Crystal record: Cs2Mn2Sb2O7 (Imm2)

The starting structure is that of Cs2Al2As2O7 (Imm2), with Al replaced by Mn, and As replaced by Sb.

VASP relaxed the atoms and the lattice in PBE+U, with PBE PAW potentials (O, Mn_pv, Sb, Cs_sv), a 520 eV cutoff, Gaussian smearing of 0.05 eV, U = 3.9 eV on Mn d and 4×4×4 k-points along the computed cell's own vectors. r2SCAN was run once at that geometry, with no U, from the same starting spins. The spins are collinear and spin–orbit coupling is left out, so no moment has an orbital part. An atom's moment is the part within a sphere round it, so the atoms' moments needn't add up to the cell's. In a test, such moments on V to Ni lay typically 0.2 to 0.4 μB from measured ordered moments. In a test, a search of spin orders like the one below ended with antiparallel spins for three in four known antiferromagnets, and with parallel ones for seven in eight ferromagnets.

Computing times, on virtual CPUs of a shared Intel Xeon server
Method | k-points | Work | Runs | Total CPU time
PBE+U (VASP) | 4×4×4 | 1 cell of 13 atoms, relaxed | 13 | 5.7 h
r2SCAN (VASP) | 4×4×4 | 1 cell of 13 atoms, fixed geometry | 1 | 52 min
A total includes any relaxation, mostly from another method's geometry, and further runs for band edges, spin states, other properties or references, whose cells and meshes can differ.

A machine-learned potential finds that the relaxed structure, once disturbed, distorts and gains about 9 meV per atom or more. In a metal, r2SCAN tends to overstate moments. The PBE+U formation energy is against the pure elements, each relaxed by the same method but with no U on Mn. It includes the fitted corrections of Wang et al. (2021) that the Materials Project uses: −0.687 eV for each O and −1.668 eV for each Mn. In a test on known compounds, such values lay typically 0.05 eV per atom from measured enthalpies, and over 0.18 in one case of ten. It doesn't show whether the crystal is stable against other compounds.

The crystal is orthorhombic (Imm2). Its 13-atom cell in JSON:
{"lattice_angstrom": [[-3.0518, 5.0867, 4.8407], [3.0518, -5.0867, 4.8407], [3.0518, 5.0867, -4.8407]], "species": ["O", "O", "O", "O", "O", "O", "O", "Mn", "Mn", "Sb", "Sb", "Cs", "Cs"], "fractional": [[0.2699, 0.7444, 0.0052], [0.9682, 0.9682, 0.0], [0.0918, 0.2536, 0.8382], [0.2699, 0.2647, 0.5255], [0.7392, 0.2647, 0.9948], [0.7392, 0.7444, 0.4745], [0.4154, 0.2536, 0.1618], [0.895, 0.0593, 0.8357], [0.2236, 0.0593, 0.1643], [0.0842, 0.3904, 0.6937], [0.6967, 0.3904, 0.3063], [0.6519, 0.6519, 0.0], [0.3244, 0.8244, 0.5]]}

Spin moments in μB, in the same order of atoms:
PBE+U: −0.01 −0.11 −0.07 −0.01 −0.01 −0.01 −0.07 3.93 3.93 0.03 0.03 0.00 0.00
r2SCAN: 0.03 −0.05 −0.01 0.03 0.03 0.03 −0.01 3.72 3.72 0.04 0.04 0.00 0.00

Property | Method and value
Net spin moment of the 13-atom cell | PBE+U gives 8.00 μB, r2SCAN gives 8.00 μB
Formation energy | PBE+U gives −1.812 eV/atom
Volume | PBE+U gives 23.12 Å³ per atom

In PBE+U the state given has parallel spins, and no gap or one of under 0.1 eV. Its spins started with sizes of 5 μB on Mn. The crystal was first relaxed from a start with parallel spins, and two other patterns of signs were then tried at that geometry. The first state is the one given. The nearest other had antiparallel spins that cancel, and lay 12 meV per atom of Mn above it. An order that wasn't tried may lie lower. The relaxation kept the symmetry of the atoms and their starting spins. Any distortions of under 0.02 Å were then averaged out.